Relaxed structures: GaSe

One point defect at a time was put into GaSe: Ga vacancy (site 1 of 2); Se interstitial; F interstitial. The perfect cell has 32 atoms. Its lattice was held, and the atoms relaxed.

GaSe (P-6m2), relaxed in PBE+D3(BJ) (GPAW):
{"group": "P-6m2", "cell": {"a": 3.782, "c": 15.899}, "sites": [["Ga", "2g", 0, 0, 0.0771], ["Ga", "2i", "2/3", "1/3", 0.4229], ["Se", "2h", "1/3", "2/3", 0.3484], ["Se", "2i", "2/3", "1/3", 0.1515]]}

A neutral Ga vacancy (site 1 of 2) in GaSe (P-6m2), 32-atom cell, relaxed in PBE+D3(BJ) (GPAW):
{"group": "P-6m2", "cell": {"a": 7.563, "c": 15.899}, "sites": [["Ga", "1b", 0, 0, 0.5], ["Ga", "2h", "1/3", "2/3", 0.0775], ["Ga", "6n", 0.3348, 0.1674, 0.0776], ["Ga", "6n", 0.5003, 0.0005, 0.422], ["Se", "2h", "1/3", "2/3", 0.3486], ["Se", "2i", "2/3", "1/3", 0.1539], ["Se", "6n", 0.1665, 0.333, 0.152], ["Se", "6n", 0.2983, 0.1492, 0.3725]]}

A neutral Se interstitial in GaSe (P-6m2), 32-atom cell, relaxed in PBE+D3(BJ) (GPAW):
{"group": "Amm2", "cell": {"a": 15.899, "b": 7.563, "c": 13.1}, "sites": [["Ga", "4c", 0.0765, 0, 0.334], ["Ga", "4c", 0.0771, 0, 0.8316], ["Ga", "4c", 0.3651, 0, 0.5065], ["Ga", "4c", 0.4219, 0, 0.0092], ["Ga", "8f", 0.0764, 0.246, 0.5807], ["Ga", "8f", 0.4212, 0.2343, 0.2554], ["Se", "2b", 0.5, 0, 0.4381], ["Se", "4c", 0.145, 0, 0.1647], ["Se", "4c", 0.1524, 0, 0.6657], ["Se", "4c", 0.3218, 0, 0.3235], ["Se", "4c", 0.3575, 0, 0.8376], ["Se", "8f", 0.1519, 0.2489, 0.915], ["Se", "8f", 0.3319, 0.23, 0.0948]]}

A neutral F interstitial in GaSe (P-6m2), 32-atom cell, spin-polarized, relaxed in PBE+D3(BJ) (GPAW):
{"group": "P-6m2", "cell": {"a": 7.563, "c": 15.899}, "sites": [["F", "1e", "2/3", "1/3", 0], ["Ga", "2g", 0, 0, 0.0776], ["Ga", "2h", "1/3", "2/3", 0.4227], ["Ga", "6n", 0.3329, 0.1664, 0.4225], ["Ga", "6n", 0.5006, 0.0011, 0.0774], ["Se", "2h", "1/3", "2/3", 0.1542], ["Se", "2i", "2/3", "1/3", 0.3485], ["Se", "6n", 0.1668, 0.3337, 0.3481], ["Se", "6n", 0.3314, 0.1657, 0.1513]]}
